Orthorhombic Rh2ZnGe3 from first principles

This crystal was modelled from Rh2CdPb3 (Fmm2; itself made from RhPb2 by substitution) by replacing Pb by Ge, then replacing Cd by Zn.

How was it computed?
We optimised the atoms and lattice with plane-wave PBE in GPAW, keeping the symmetry. For comparison we relaxed it with the machine-learned potential PET-MAD-S 1.6 and AM05 (VASP).

Computing times, on virtual CPUs of a shared server
Method | k-points | One run
PBE (GPAW) | 8×8×8 | 5.9 min on 2 CPUs
AM05 (VASP) | 8×8×8 | not given
LAK (VASP) | 8×8×8 | not given
PET-MAD-S 1.6 | n/a | under 1 s on 1 CPU
One run is the wall time to compute the 6-atom cell from scratch, at fixed geometry with those k-points, plus any analysis of its bands, orbitals and charges, which differs between methods.

The density of states is a broadened average over interpolated bands, and can be 20% or more from the value at the Fermi level itself.

Where are the atoms?
The crystal is orthorhombic (Fmm2). Its primitive cell in fractional coordinates:
a, b, c = 5.918, 4.92, 5.099 Å; α, β, γ = 72.39°, 52.4°, 55.21°
Rh 0.2497 0.2497 0.2503
Rh 0.7497 0.7497 0.7503
Zn 0.8406 0.8406 0.1594
Ge 0.1623 0.1623 0.8377
Ge 0.3463 0.6514 0.3486
Ge 0.6514 0.3463 0.6537

What is known of its stability?
At 0 K, PET-MAD-S 1.6 finds no imaginary vibration in a supercell of 48 atoms.

What does the calculation predict?
Property | Method and value
Formation energy (eV/atom) | PBE gives −0.291, PET-MAD-S 1.6 gives −0.258
Volume per atom (Å³) | PBE gives 16.06, PET-MAD-S 1.6 gives 15.57, AM05 gives 15.26
Bulk modulus (GPa) | PET-MAD-S 1.6 gives 133
Density of states at E_F (states/eV per atom) | PBE gives 0.47, AM05 gives 0.44

It has no band gap in PBE.